Relaxed structures: Al2B3As3Sb2

Hydrostatic pressure was applied to Al2B3As3Sb2. The atoms and the lattice relaxed at each pressure.

Al2B3As3Sb2 (Imm2), relaxed in HISS (our DFT code):
{"group": "Imm2", "cell": {"a": 3.682, "b": 3.724, "c": 27.405}, "sites": [["Al", "2a", 0, 0, 0.3505], ["Al", "2a", 0, 0, 0.5594], ["As", "2b", 0, 0.5, 0.1974], ["As", "2b", 0, 0.5, 0.4058], ["As", "2b", 0, 0.5, 0.6147], ["B", "2a", 0, 0, 0.1561], ["B", "2a", 0, 0, 0.7386], ["B", "2a", 0, 0, 0.9474], ["Sb", "2b", 0, 0.5, 0.7856], ["Sb", "2b", 0, 0.5, 0.9945]]}

Al2B3As3Sb2 (Imm2), relaxed in HSE06 (our DFT code):
{"group": "Imm2", "cell": {"a": 3.696, "b": 3.74, "c": 27.512}, "sites": [["Al", "2a", 0, 0, 0.3505], ["Al", "2a", 0, 0, 0.5594], ["As", "2b", 0, 0.5, 0.1973], ["As", "2b", 0, 0.5, 0.4059], ["As", "2b", 0, 0.5, 0.6148], ["B", "2a", 0, 0, 0.1562], ["B", "2a", 0, 0, 0.7385], ["B", "2a", 0, 0, 0.9474], ["Sb", "2b", 0, 0.5, 0.7855], ["Sb", "2b", 0, 0.5, 0.9945]]}

Al2B3As3Sb2 (Imm2), relaxed in LDA (CP2K):
{"group": "Imm2", "cell": {"a": 3.651, "b": 3.719, "c": 27.2}, "sites": [["Al", "2b", 0, 0.5, 0.3505], ["Al", "2b", 0, 0.5, 0.56], ["As", "2a", 0, 0, 0.1969], ["As", "2a", 0, 0, 0.4057], ["As", "2a", 0, 0, 0.6151], ["B", "2b", 0, 0.5, 0.1564], ["B", "2b", 0, 0.5, 0.7382], ["B", "2b", 0, 0.5, 0.9475], ["Sb", "2a", 0, 0, 0.7851], ["Sb", "2a", 0, 0, 0.9946]]}

Al2B3As3Sb2 (Imm2), at 4 GPa, relaxed in r2SCAN (our DFT code):
{"group": "Imm2", "cell": {"a": 3.647, "b": 3.706, "c": 27.237}, "sites": [["Al", "2b", 0, 0.5, 0.3507], ["Al", "2b", 0, 0.5, 0.5599], ["As", "2a", 0, 0, 0.197], ["As", "2a", 0, 0, 0.4057], ["As", "2a", 0, 0, 0.6148], ["B", "2b", 0, 0.5, 0.1563], ["B", "2b", 0, 0.5, 0.7382], ["B", "2b", 0, 0.5, 0.9474], ["Sb", "2a", 0, 0, 0.7854], ["Sb", "2a", 0, 0, 0.9947]]}

Al2B3As3Sb2 (Imm2), at 4 GPa, relaxed in PBEsol (our DFT code):
{"group": "Imm2", "cell": {"a": 3.496, "b": 3.72, "c": 27.629}, "sites": [["Al", "2a", 0, 0, 0.352], ["Al", "2a", 0, 0, 0.5622], ["As", "2b", 0, 0.5, 0.1961], ["As", "2b", 0, 0.5, 0.4057], ["As", "2b", 0, 0.5, 0.6157], ["B", "2a", 0, 0, 0.1574], ["B", "2a", 0, 0, 0.7375], ["B", "2a", 0, 0, 0.9472], ["Sb", "2b", 0, 0.5, 0.783], ["Sb", "2b", 0, 0.5, 0.9933]]}

Al2B3As3Sb2 (Imm2), at 4 GPa, relaxed in HISS (our DFT code):
{"group": "Imm2", "cell": {"a": 3.631, "b": 3.676, "c": 27.127}, "sites": [["Al", "2a", 0, 0, 0.3505], ["Al", "2a", 0, 0, 0.5595], ["As", "2b", 0, 0.5, 0.1973], ["As", "2b", 0, 0.5, 0.4059], ["As", "2b", 0, 0.5, 0.6149], ["B", "2a", 0, 0, 0.1562], ["B", "2a", 0, 0, 0.7384], ["B", "2a", 0, 0, 0.9473], ["Sb", "2b", 0, 0.5, 0.7855], ["Sb", "2b", 0, 0.5, 0.9944]]}

Al2B3As3Sb2 (Imm2), at 4 GPa, relaxed in HSE06 (our DFT code):
{"group": "Imm2", "cell": {"a": 3.64, "b": 3.69, "c": 27.21}, "sites": [["Al", "2b", 0, 0.5, 0.3505], ["Al", "2b", 0, 0.5, 0.5596], ["As", "2a", 0, 0, 0.1972], ["As", "2a", 0, 0, 0.406], ["As", "2a", 0, 0, 0.615], ["B", "2b", 0, 0.5, 0.1563], ["B", "2b", 0, 0.5, 0.7382], ["B", "2b", 0, 0.5, 0.9473], ["Sb", "2a", 0, 0, 0.7853], ["Sb", "2a", 0, 0, 0.9944]]}

Al2B3As3Sb2 (Imm2), at 4 GPa, relaxed in LDA (CP2K):
{"group": "Imm2", "cell": {"a": 3.503, "b": 3.683, "c": 27.287}, "sites": [["Al", "2a", 0, 0, 0.3517], ["Al", "2a", 0, 0, 0.5615], ["As", "2b", 0, 0.5, 0.1963], ["As", "2b", 0, 0.5, 0.4056], ["As", "2b", 0, 0.5, 0.6154], ["B", "2a", 0, 0, 0.157], ["B", "2a", 0, 0, 0.7378], ["B", "2a", 0, 0, 0.9473], ["Sb", "2b", 0, 0.5, 0.7838], ["Sb", "2b", 0, 0.5, 0.9937]]}

Al2B3As3Sb2 (Imm2), at 8 GPa, relaxed in r2SCAN (our DFT code) (doubtful: the k-mesh, or the interpolation on it, may be too coarse):
{"group": "Imm2", "cell": {"a": 3.51, "b": 3.674, "c": 27.334}, "sites": [["Al", "2b", 0, 0.5, 0.3517], ["Al", "2b", 0, 0.5, 0.5614], ["As", "2a", 0, 0, 0.1964], ["As", "2a", 0, 0, 0.4055], ["As", "2a", 0, 0, 0.6152], ["B", "2b", 0, 0.5, 0.1569], ["B", "2b", 0, 0.5, 0.7377], ["B", "2b", 0, 0.5, 0.9472], ["Sb", "2a", 0, 0, 0.7841], ["Sb", "2a", 0, 0, 0.994]]}

Al2B3As3Sb2 (Imm2), at 8 GPa, relaxed in PBEsol (our DFT code):
{"group": "Imm2", "cell": {"a": 3.437, "b": 3.679, "c": 27.417}, "sites": [["Al", "2b", 0, 0.5, 0.3521], ["Al", "2b", 0, 0.5, 0.5623], ["As", "2a", 0, 0, 0.196], ["As", "2a", 0, 0, 0.4057], ["As", "2a", 0, 0, 0.6158], ["B", "2b", 0, 0.5, 0.1576], ["B", "2b", 0, 0.5, 0.7375], ["B", "2b", 0, 0.5, 0.9471], ["Sb", "2a", 0, 0, 0.7828], ["Sb", "2a", 0, 0, 0.9931]]}

Al2B3As3Sb2 (Imm2), at 8 GPa, relaxed in HISS (our DFT code):
{"group": "Imm2", "cell": {"a": 3.587, "b": 3.635, "c": 26.885}, "sites": [["Al", "2a", 0, 0, 0.3506], ["Al", "2a", 0, 0, 0.5596], ["As", "2b", 0, 0.5, 0.1973], ["As", "2b", 0, 0.5, 0.406], ["As", "2b", 0, 0.5, 0.615], ["B", "2a", 0, 0, 0.1563], ["B", "2a", 0, 0, 0.7382], ["B", "2a", 0, 0, 0.9472], ["Sb", "2b", 0, 0.5, 0.7853], ["Sb", "2b", 0, 0.5, 0.9944]]}

Al2B3As3Sb2 (Imm2), at 8 GPa, relaxed in HSE06 (our DFT code):
{"group": "Imm2", "cell": {"a": 3.587, "b": 3.649, "c": 26.946}, "sites": [["Al", "2b", 0, 0.5, 0.3505], ["Al", "2b", 0, 0.5, 0.56], ["As", "2a", 0, 0, 0.1971], ["As", "2a", 0, 0, 0.406], ["As", "2a", 0, 0, 0.6154], ["B", "2b", 0, 0.5, 0.1565], ["B", "2b", 0, 0.5, 0.738], ["B", "2b", 0, 0.5, 0.9472], ["Sb", "2a", 0, 0, 0.7849], ["Sb", "2a", 0, 0, 0.9943]]}

Al2B3As3Sb2 (Imm2), at 8 GPa, relaxed in LDA (CP2K):
{"group": "Imm2", "cell": {"a": 3.445, "b": 3.644, "c": 27.086}, "sites": [["Al", "2a", 0, 0, 0.3518], ["Al", "2a", 0, 0, 0.5617], ["As", "2b", 0, 0.5, 0.1962], ["As", "2b", 0, 0.5, 0.4056], ["As", "2b", 0, 0.5, 0.6154], ["B", "2a", 0, 0, 0.1572], ["B", "2a", 0, 0, 0.7377], ["B", "2a", 0, 0, 0.9473], ["Sb", "2b", 0, 0.5, 0.7835], ["Sb", "2b", 0, 0.5, 0.9936]]}

Al2B3As3Sb2 (Imm2), at 16 GPa, relaxed in HISS (our DFT code):
{"group": "Imm2", "cell": {"a": 3.423, "b": 3.58, "c": 26.84}, "sites": [["Al", "2b", 0, 0.5, 0.3516], ["Al", "2b", 0, 0.5, 0.5612], ["As", "2a", 0, 0, 0.1965], ["As", "2a", 0, 0, 0.4058], ["As", "2a", 0, 0, 0.6154], ["B", "2b", 0, 0.5, 0.157], ["B", "2b", 0, 0.5, 0.7377], ["B", "2b", 0, 0.5, 0.9472], ["Sb", "2a", 0, 0, 0.7839], ["Sb", "2a", 0, 0, 0.9937]]}

Al2B3As3Sb2 (Imm2), at 16 GPa, relaxed in HSE06 (our DFT code):
{"group": "Imm2", "cell": {"a": 3.409, "b": 3.593, "c": 26.975}, "sites": [["Al", "2b", 0, 0.5, 0.3518], ["Al", "2b", 0, 0.5, 0.5616], ["As", "2a", 0, 0, 0.1963], ["As", "2a", 0, 0, 0.4057], ["As", "2a", 0, 0, 0.6155], ["B", "2b", 0, 0.5, 0.1572], ["B", "2b", 0, 0.5, 0.7376], ["B", "2b", 0, 0.5, 0.9472], ["Sb", "2a", 0, 0, 0.7835], ["Sb", "2a", 0, 0, 0.9935]]}

Al2B3As3Sb2 (Imm2), at 16 GPa, relaxed in LDA (CP2K):
{"group": "Imm2", "cell": {"a": 3.349, "b": 3.578, "c": 26.765}, "sites": [["Al", "2a", 0, 0, 0.352], ["Al", "2a", 0, 0, 0.562], ["As", "2b", 0, 0.5, 0.196], ["As", "2b", 0, 0.5, 0.4056], ["As", "2b", 0, 0.5, 0.6155], ["B", "2a", 0, 0, 0.1575], ["B", "2a", 0, 0, 0.7377], ["B", "2a", 0, 0, 0.9472], ["Sb", "2b", 0, 0.5, 0.7832], ["Sb", "2b", 0, 0.5, 0.9933]]}
